Relaxed structures: CuInSe2

Biaxial strain was applied to CuInSe2 in the (110) plane. Positive strain is tensile. The atoms and the rest of the lattice relaxed, so that the only stress is the imposed one.

CuInSe2 (I-42d), relaxed in r2SCAN0 (VASP):
{"group": "I-42d", "cell": {"a": 5.793, "c": 11.642}, "sites": [["Cu", "4a", 0, 0, 0], ["In", "4b", 0, 0, 0.5], ["Se", "8d", 0.2279, 0.75, 0.125]]}

CuInSe2 (I-42d), +0.8% biaxial strain in the (110) plane, relaxed in r2SCAN (our DFT code):
{"group": "Fdd2", "cell": {"a": 8.151, "b": 8.273, "c": 11.765}, "sites": [["Cu", "8a", 0, 0, 0.0005], ["In", "8a", 0, 0, 0.5009], ["Se", "16b", 0.0147, 0.2352, 0.1243]]}

CuInSe2 (I-42d), +0.8% biaxial strain in the (110) plane, relaxed in PBEsol (our DFT code):
{"group": "Fdd2", "cell": {"a": 8.09, "b": 8.214, "c": 11.692}, "sites": [["Cu", "8a", 0, 0, 0.0006], ["In", "8a", 0, 0, 0.5009], ["Se", "16b", 0.017, 0.2329, 0.1242]]}

CuInSe2 (I-42d), +0.8% biaxial strain in the (110) plane, relaxed in r2SCAN+rVV10 (our DFT code):
{"group": "Fdd2", "cell": {"a": 8.107, "b": 8.23, "c": 11.709}, "sites": [["Cu", "8a", 0, 0, 0.0006], ["In", "8a", 0, 0, 0.501], ["Se", "16b", 0.0151, 0.2347, 0.1242]]}

CuInSe2 (I-42d), +0.8% biaxial strain in the (110) plane, relaxed in r2SCAN0 (VASP):
{"group": "Fdd2", "cell": {"a": 8.146, "b": 8.248, "c": 11.724}, "sites": [["Cu", "8a", 0, 0, 0.0004], ["In", "8a", 0, 0, 0.5008], ["Se", "16b", 0.0108, 0.2392, 0.1244]]}

CuInSe2 (I-42d), +0.8% biaxial strain in the (110) plane, relaxed in HSE06 (VASP):
{"group": "Fdd2", "cell": {"a": 8.183, "b": 8.308, "c": 11.814}, "sites": [["Cu", "8a", 0, 0, 0.0009], ["In", "8a", 0, 0, 0.5007], ["Se", "16b", 0.0113, 0.2391, 0.1242]]}

CuInSe2 (I-42d), +1.6% biaxial strain in the (110) plane, relaxed in r2SCAN (our DFT code):
{"group": "Fdd2", "cell": {"a": 8.099, "b": 8.339, "c": 11.858}, "sites": [["Cu", "8a", 0, 0, 0.9989], ["In", "8a", 0, 0, 0.4983], ["Se", "16b", 0.0146, 0.2646, 0.3764]]}

CuInSe2 (I-42d), +1.6% biaxial strain in the (110) plane, relaxed in PBEsol (our DFT code):
{"group": "Fdd2", "cell": {"a": 8.035, "b": 8.279, "c": 11.785}, "sites": [["Cu", "8a", 0, 0, 0.0013], ["In", "8a", 0, 0, 0.5017], ["Se", "16b", 0.0169, 0.233, 0.1235]]}

CuInSe2 (I-42d), +1.6% biaxial strain in the (110) plane, relaxed in r2SCAN+rVV10 (our DFT code):
{"group": "Fdd2", "cell": {"a": 8.051, "b": 8.296, "c": 11.802}, "sites": [["Cu", "8a", 0, 0, 0.9988], ["In", "8a", 0, 0, 0.4982], ["Se", "16b", 0.015, 0.2651, 0.3765]]}

CuInSe2 (I-42d), +1.6% biaxial strain in the (110) plane, relaxed in r2SCAN0 (VASP):
{"group": "Fdd2", "cell": {"a": 8.088, "b": 8.314, "c": 11.817}, "sites": [["Cu", "8a", 0, 0, 0.0015], ["In", "8a", 0, 0, 0.5012], ["Se", "16b", 0.011, 0.2397, 0.1236]]}

CuInSe2 (I-42d), +1.6% biaxial strain in the (110) plane, relaxed in HSE06 (VASP):
{"group": "Fdd2", "cell": {"a": 8.135, "b": 8.374, "c": 11.908}, "sites": [["Cu", "8a", 0, 0, 0.9982], ["In", "8a", 0, 0, 0.499], ["Se", "16b", 0.0113, 0.2603, 0.3764]]}

CuInSe2 (I-42d), +2.4% biaxial strain in the (110) plane, relaxed in r2SCAN (our DFT code):
{"group": "Fdd2", "cell": {"a": 8.048, "b": 8.404, "c": 11.951}, "sites": [["Cu", "8a", 0, 0, 0.9984], ["In", "8a", 0, 0, 0.4976], ["Se", "16b", 0.0144, 0.2644, 0.377]]}

CuInSe2 (I-42d), +2.4% biaxial strain in the (110) plane, relaxed in PBEsol (our DFT code):
{"group": "Fdd2", "cell": {"a": 7.982, "b": 8.344, "c": 11.878}, "sites": [["Cu", "8a", 0, 0, 0.9981], ["In", "8a", 0, 0, 0.4976], ["Se", "16b", 0.0169, 0.2669, 0.3771]]}

CuInSe2 (I-42d), +2.4% biaxial strain in the (110) plane, relaxed in N12 (VASP):
{"group": "Fdd2", "cell": {"a": 8.033, "b": 8.378, "c": 11.908}, "sites": [["Cu", "8a", 0, 0, 0.0016], ["In", "8a", 0, 0, 0.502], ["Se", "16b", 0.0139, 0.2366, 0.1232]]}

CuInSe2 (I-42d), +2.4% biaxial strain in the (110) plane, relaxed in r2SCAN+rVV10 (our DFT code):
{"group": "Fdd2", "cell": {"a": 7.998, "b": 8.361, "c": 11.895}, "sites": [["Cu", "8a", 0, 0, 0.0018], ["In", "8a", 0, 0, 0.5026], ["Se", "16b", 0.0149, 0.235, 0.1228]]}

CuInSe2 (I-42d), +2.4% biaxial strain in the (110) plane, relaxed in r2SCAN0 (VASP):
{"group": "Fdd2", "cell": {"a": 8.041, "b": 8.379, "c": 11.91}, "sites": [["Cu", "8a", 0, 0, 0.0025], ["In", "8a", 0, 0, 0.5016], ["Se", "16b", 0.011, 0.2405, 0.123]]}

CuInSe2 (I-42d), +2.4% biaxial strain in the (110) plane, relaxed in HSE06 (VASP):
{"group": "Fdd2", "cell": {"a": 8.096, "b": 8.439, "c": 12.002}, "sites": [["Cu", "8a", 0, 0, 0.9978], ["In", "8a", 0, 0, 0.4985], ["Se", "16b", 0.0111, 0.2596, 0.3769]]}

CuInSe2 (I-42d), +2.4% biaxial strain in the (110) plane, relaxed in LDA (CP2K):
{"group": "Fdd2", "cell": {"a": 7.936, "b": 8.298, "c": 11.791}, "sites": [["Cu", "8a", 0, 0, 0.0019], ["In", "8a", 0, 0, 0.5024], ["Se", "16b", 0.0169, 0.2331, 0.1228]]}

CuInSe2 (I-42d), +2.4% biaxial strain in the (110) plane, other dimensions held, relaxed in r2SCAN (our DFT code):
{"group": "Fdd2", "cell": {"a": 8.208, "b": 8.404, "c": 11.951}, "sites": [["Cu", "8a", 0, 0, 0.9993], ["In", "8a", 0, 0, 0.4987], ["Se", "16b", 0.014, 0.2639, 0.376]]}

CuInSe2 (I-42d), +2.4% biaxial strain in the (110) plane, other dimensions held, relaxed in PBEsol (our DFT code):
{"group": "Fdd2", "cell": {"a": 8.149, "b": 8.344, "c": 11.878}, "sites": [["Cu", "8a", 0, 0, 0.9991], ["In", "8a", 0, 0, 0.4988], ["Se", "16b", 0.0165, 0.2665, 0.3761]]}

CuInSe2 (I-42d), +2.4% biaxial strain in the (110) plane, other dimensions held, relaxed in r2SCAN+rVV10 (our DFT code):
{"group": "Fdd2", "cell": {"a": 8.165, "b": 8.361, "c": 11.895}, "sites": [["Cu", "8a", 0, 0, 0.0009], ["In", "8a", 0, 0, 0.5013], ["Se", "16b", 0.0145, 0.2355, 0.1239]]}

CuInSe2 (I-42d), +2.4% biaxial strain in the (110) plane, other dimensions held, relaxed in r2SCAN0 (VASP):
{"group": "Fdd2", "cell": {"a": 8.183, "b": 8.379, "c": 11.91}, "sites": [["Cu", "8a", 0, 0, 0.0015], ["In", "8a", 0, 0, 0.5008], ["Se", "16b", 0.0101, 0.2409, 0.1239]]}

CuInSe2 (I-42d), +2.4% biaxial strain in the (110) plane, other dimensions held, relaxed in HSE06 (VASP):
{"group": "Fdd2", "cell": {"a": 8.242, "b": 8.439, "c": 12.002}, "sites": [["Cu", "8a", 0, 0, 0.9986], ["In", "8a", 0, 0, 0.4993], ["Se", "16b", 0.0102, 0.2591, 0.3761]]}
